Relaxed structures: In3Al2Sb5

Films of In3Al2Sb5 with (100) faces were cut to different thicknesses. Each has the bulk's composition, and bare surfaces. Indices refer to the conventional cell of the ordered crystal (Imm2). On the cubic axes of the simpler crystal in which Al and In aren't told apart, (100) is of the type {110}. The in-plane lattice was held at the bulk's, and all atoms relaxed.

In3Al2Sb5 (Imm2), relaxed in HSE06:
{"group": "Imm2", "cell": {"a": 4.525, "b": 22.576, "c": 6.383}, "sites": [["Al", "4d", 0, 0.0979, 0.0005], ["In", "2b", 0, 0.5, 0.9992], ["In", "4d", 0, 0.3005, 0.0001], ["Sb", "2a", 0, 0, 0.7637], ["Sb", "4d", 0, 0.195, 0.7617], ["Sb", "4d", 0, 0.4001, 0.7313]]}

In3Al2Sb5 (Imm2), relaxed in r2SCAN+D3(BJ)-ATM:
{"group": "Imm2", "cell": {"a": 4.512, "b": 22.513, "c": 6.364}, "sites": [["Al", "4d", 0, 0.0979, 0.9993], ["In", "2b", 0, 0.5, 0.0008], ["In", "4d", 0, 0.3004, 0.0001], ["Sb", "2a", 0, 0, 0.236], ["Sb", "4d", 0, 0.1949, 0.2382], ["Sb", "4d", 0, 0.4001, 0.269]]}

The (100) surface of In3Al2Sb5 (Imm2), 4.5 Å film, relaxed in HSE06:
20
Lattice="22.5785 0 0 0 6.3815 0 0 0 15.2593" pbc="T T F"
Sb 2.317 1.723 6.054
Sb 20.261 1.723 6.054
Sb 6.958 1.914 6.238
Sb 15.621 1.914 6.238
Sb 11.289 1.922 6.437
In 0 2.9 7.134
In 4.543 2.955 7.266
In 18.035 2.955 7.266
Al 9.069 2.962 7.468
Al 13.509 2.962 7.468
Al 2.22 6.153 7.792
Al 20.358 6.153 7.792
In 6.746 6.145 7.993
In 15.832 6.145 7.993
In 11.289 6.091 8.125
Sb 0 5.113 8.822
Sb 4.332 5.105 9.021
Sb 18.247 5.105 9.021
Sb 8.972 4.914 9.205
Sb 13.606 4.914 9.205

The (100) surface of In3Al2Sb5 (Imm2), 4.5 Å film, relaxed in PBEsol:
20
Lattice="22.5009 0 0 0 6.3513 0 0 0 15.2593" pbc="T T F"
Sb 2.315 1.73 6.027
Sb 20.186 1.73 6.027
Sb 6.94 1.912 6.24
Sb 15.561 1.912 6.24
Sb 11.25 1.914 6.452
In 0 2.875 7.13
In 4.529 2.932 7.278
In 17.972 2.932 7.278
Al 9.037 2.941 7.505
Al 13.463 2.941 7.505
Al 2.213 6.117 7.754
Al 20.288 6.117 7.754
In 6.721 6.108 7.981
In 15.779 6.108 7.981
In 11.25 6.05 8.129
Sb 0 5.089 8.808
Sb 4.311 5.087 9.019
Sb 18.19 5.087 9.019
Sb 8.935 4.906 9.232
Sb 13.566 4.906 9.232

The (100) surface of In3Al2Sb5 (Imm2), 4.5 Å film, relaxed in r2SCAN:
20
Lattice="22.5938 0 0 0 6.3939 0 0 0 15.2593" pbc="T T F"
Sb 2.322 1.727 6.054
Sb 20.272 1.727 6.054
Sb 6.965 1.922 6.239
Sb 15.629 1.922 6.239
Sb 11.297 1.927 6.446
In 0 2.901 7.134
In 4.548 2.958 7.273
In 18.046 2.958 7.273
Al 9.075 2.967 7.473
Al 13.518 2.967 7.473
Al 2.222 6.164 7.787
Al 20.372 6.164 7.787
In 6.749 6.155 7.987
In 15.845 6.155 7.987
In 11.297 6.098 8.125
Sb 0 5.124 8.813
Sb 4.332 5.119 9.02
Sb 18.261 5.119 9.02
Sb 8.975 4.924 9.205
Sb 13.619 4.924 9.205

The (100) surface of In3Al2Sb5 (Imm2), 6.8 Å film, relaxed in HSE06:
30
Lattice="22.5785 0 0 0 6.3815 0 0 0 17.5173" pbc="T T F"
Sb 6.952 1.62 6.183
Sb 15.626 1.62 6.183
Sb 11.289 1.656 6.227
Sb 2.295 1.444 6.302
Sb 20.283 1.444 6.302
In 0 2.939 6.942
In 4.589 2.962 6.915
In 17.989 2.962 6.915
Al 9.1 2.935 6.989
Al 13.479 2.935 6.989
Al 2.234 0.302 8.758
In 6.815 0.339 8.759
In 11.289 0.296 8.76
In 15.764 0.339 8.759
Al 20.344 0.302 8.758
Sb 9.037 4.916 8.76
Sb 13.541 4.916 8.76
Sb 0 5.128 8.757
Sb 4.446 5.111 8.758
Sb 18.133 5.111 8.758
Al 9.099 2.935 10.531
Al 13.479 2.935 10.531
In 0 2.939 10.573
In 4.589 2.962 10.602
In 17.99 2.962 10.602
Sb 2.295 1.444 11.214
Sb 20.283 1.444 11.214
Sb 6.951 1.62 11.336
Sb 15.627 1.62 11.336
Sb 11.289 1.656 11.293

The (100) surface of In3Al2Sb5 (Imm2), 6.8 Å film, relaxed in PBEsol:
30
Lattice="22.5009 0 0 0 6.3513 0 0 0 17.5173" pbc="T T F"
Sb 6.928 1.605 6.174
Sb 11.25 1.636 6.232
Sb 15.573 1.605 6.174
Sb 2.294 1.422 6.296
Sb 20.207 1.422 6.296
In 4.578 2.938 6.944
In 17.923 2.938 6.944
In 0 2.9 6.967
Al 9.066 2.912 7.021
Al 13.435 2.912 7.021
Al 2.218 0.322 8.755
In 11.25 0.326 8.763
Al 20.283 0.322 8.755
In 6.79 0.378 8.76
In 15.711 0.378 8.76
Sb 9.004 4.917 8.762
Sb 13.497 4.917 8.762
Sb 0 5.102 8.755
Sb 4.432 5.104 8.758
Sb 18.069 5.104 8.758
In 0 2.901 10.544
Al 9.065 2.912 10.502
Al 13.436 2.912 10.502
In 4.576 2.938 10.571
In 17.924 2.938 10.571
Sb 2.292 1.421 11.215
Sb 20.209 1.421 11.215
Sb 6.925 1.605 11.346
Sb 11.25 1.637 11.293
Sb 15.576 1.605 11.346

The (100) surface of In3Al2Sb5 (Imm2), 6.8 Å film, relaxed in r2SCAN:
30
Lattice="22.5938 0 0 0 6.3939 0 0 0 17.5173" pbc="T T F"
Sb 6.958 1.623 6.176
Sb 15.636 1.623 6.176
Sb 11.297 1.658 6.226
Sb 2.297 1.447 6.297
Sb 20.296 1.447 6.297
In 0 2.944 6.942
In 4.593 2.966 6.915
In 18 2.966 6.915
Al 9.106 2.94 6.983
Al 13.488 2.94 6.983
Al 2.235 0.306 8.757
In 6.819 0.345 8.759
In 11.297 0.294 8.761
In 15.775 0.345 8.759
Al 20.359 0.306 8.757
Sb 9.04 4.919 8.76
Sb 13.554 4.919 8.76
Sb 0 5.141 8.757
Sb 4.447 5.123 8.758
Sb 18.147 5.123 8.758
Al 9.105 2.94 10.538
Al 13.489 2.94 10.538
In 0 2.944 10.572
In 4.593 2.967 10.601
In 18.001 2.967 10.601
Sb 2.297 1.446 11.217
Sb 20.297 1.446 11.217
Sb 6.956 1.623 11.342
Sb 15.637 1.623 11.342
Sb 11.297 1.659 11.296

The (100) surface of In3Al2Sb5 (Imm2), 9.0 Å film, relaxed in HSE06:
40
Lattice="22.5785 0 0 0 6.3815 0 0 0 19.7754" pbc="T T F"
Sb 2.305 1.441 6.185
Sb 20.274 1.441 6.185
Sb 6.981 1.638 6.171
Sb 15.597 1.638 6.171
Sb 11.289 1.668 6.294
In 0 2.848 6.978
In 4.588 2.873 7.007
In 17.99 2.873 7.007
Al 9.099 2.875 7.175
Al 13.48 2.875 7.175
Al 2.23 0.176 8.539
Al 20.348 0.176 8.539
In 6.802 0.199 8.621
In 15.777 0.199 8.621
In 11.289 0.173 8.717
Sb 0 5.046 8.718
Sb 4.424 5.025 8.792
Sb 18.155 5.025 8.792
Sb 9.029 4.835 8.955
Sb 13.549 4.835 8.955
Sb 2.26 1.644 10.82
Sb 20.318 1.644 10.82
Sb 6.865 1.835 10.984
Sb 15.713 1.835 10.984
Sb 11.289 1.856 11.058
In 0 3.363 11.058
In 4.487 3.389 11.155
Al 9.059 3.367 11.236
Al 13.519 3.367 11.236
In 18.091 3.389 11.155
Al 2.191 6.066 12.6
Al 20.388 6.066 12.6
In 11.289 6.039 12.798
In 6.701 6.064 12.769
In 15.878 6.064 12.769
Sb 0 4.858 13.481
Sb 8.984 4.632 13.59
Sb 13.594 4.632 13.59
Sb 4.308 4.829 13.604
Sb 18.271 4.829 13.604

The (100) surface of In3Al2Sb5 (Imm2), 9.0 Å film, relaxed in PBEsol:
40
Lattice="22.5009 0 0 0 6.3513 0 0 0 19.7754" pbc="T T F"
Sb 2.298 1.439 6.178
Sb 20.203 1.439 6.178
Sb 6.957 1.622 6.17
Sb 15.544 1.622 6.17
Sb 11.25 1.643 6.295
In 0 2.822 7.014
In 4.578 2.844 7.043
In 17.923 2.844 7.043
Al 9.068 2.841 7.208
Al 13.433 2.841 7.208
Al 2.221 0.192 8.533
Al 20.28 0.192 8.533
In 6.776 0.209 8.623
In 15.725 0.209 8.623
In 11.25 0.179 8.723
Sb 0 5.033 8.728
Sb 4.406 5.011 8.801
Sb 18.095 5.011 8.801
Sb 8.995 4.82 8.966
Sb 13.506 4.82 8.966
Sb 2.255 1.645 10.809
Sb 20.246 1.645 10.809
Sb 6.844 1.835 10.974
Sb 15.657 1.835 10.974
Sb 11.25 1.857 11.047
In 0 3.355 11.053
In 4.474 3.385 11.152
Al 9.029 3.368 11.243
Al 13.472 3.368 11.243
In 18.027 3.385 11.152
Al 2.183 6.017 12.568
Al 20.318 6.017 12.568
In 6.673 6.02 12.732
In 15.828 6.02 12.732
In 11.25 5.998 12.761
Sb 0 4.819 13.481
Sb 8.952 4.615 13.598
Sb 13.549 4.615 13.598
Sb 4.294 4.798 13.605
Sb 18.207 4.798 13.605

The (100) surface of In3Al2Sb5 (Imm2), 9.0 Å film, relaxed in r2SCAN:
40
Lattice="22.5938 0 0 0 6.3939 0 0 0 19.7754" pbc="T T F"
Sb 2.308 1.441 6.183
Sb 20.286 1.441 6.183
Sb 6.988 1.64 6.166
Sb 15.606 1.64 6.166
Sb 11.297 1.669 6.293
In 0 2.851 6.973
In 4.594 2.875 7.004
In 18 2.875 7.004
Al 9.105 2.882 7.163
Al 13.489 2.882 7.163
Al 2.231 0.179 8.542
Al 20.363 0.179 8.542
In 6.806 0.204 8.623
In 15.788 0.204 8.623
In 11.297 0.175 8.722
Sb 0 5.058 8.71
Sb 4.426 5.037 8.785
Sb 18.168 5.037 8.785
Sb 9.034 4.842 8.946
Sb 13.56 4.842 8.946
Sb 2.263 1.645 10.829
Sb 20.331 1.645 10.829
Sb 6.871 1.84 10.991
Sb 15.723 1.84 10.991
Sb 11.297 1.861 11.065
In 0 3.372 11.053
In 4.491 3.401 11.152
Al 9.066 3.376 11.233
Al 13.528 3.376 11.233
In 18.103 3.401 11.152
Al 2.192 6.079 12.613
Al 20.402 6.079 12.613
In 11.297 6.048 12.803
In 6.703 6.072 12.771
In 15.89 6.072 12.771
Sb 0 4.866 13.483
Sb 8.989 4.638 13.592
Sb 13.604 4.638 13.592
Sb 4.309 4.837 13.61
Sb 18.284 4.837 13.61

The (100) surface of In3Al2Sb5 (Imm2), 9.0 Å film, relaxed in r2SCAN+D3(BJ)-ATM:
40
Lattice="22.5095 0 0 0 6.3672 0 0 0 19.7754" pbc="T T F"
Sb 2.299 1.431 6.184
Sb 20.211 1.431 6.184
Sb 6.96 1.63 6.164
Sb 15.549 1.63 6.164
Sb 11.255 1.659 6.291
In 0 2.841 6.981
In 4.576 2.864 7.013
In 17.934 2.864 7.013
Al 9.07 2.87 7.168
Al 13.439 2.87 7.168
Al 2.222 0.181 8.543
Al 20.287 0.181 8.543
In 6.78 0.205 8.622
In 15.729 0.205 8.622
In 11.255 0.176 8.72
Sb 0 5.037 8.719
Sb 4.408 5.017 8.793
Sb 18.101 5.017 8.793
Sb 9 4.822 8.95
Sb 13.51 4.822 8.95
Sb 2.255 1.639 10.825
Sb 20.254 1.639 10.825
Sb 6.846 1.834 10.982
Sb 15.663 1.834 10.982
Sb 11.255 1.854 11.056
In 0 3.359 11.056
In 4.475 3.389 11.154
Al 9.033 3.364 11.232
Al 13.477 3.364 11.232
In 18.035 3.389 11.154
Al 2.184 6.053 12.608
Al 20.325 6.053 12.608
In 6.679 6.048 12.763
In 11.255 6.024 12.794
In 15.83 6.048 12.763
Sb 0 4.843 13.484
Sb 8.956 4.615 13.591
Sb 13.553 4.615 13.591
Sb 4.295 4.814 13.611
Sb 18.215 4.814 13.611
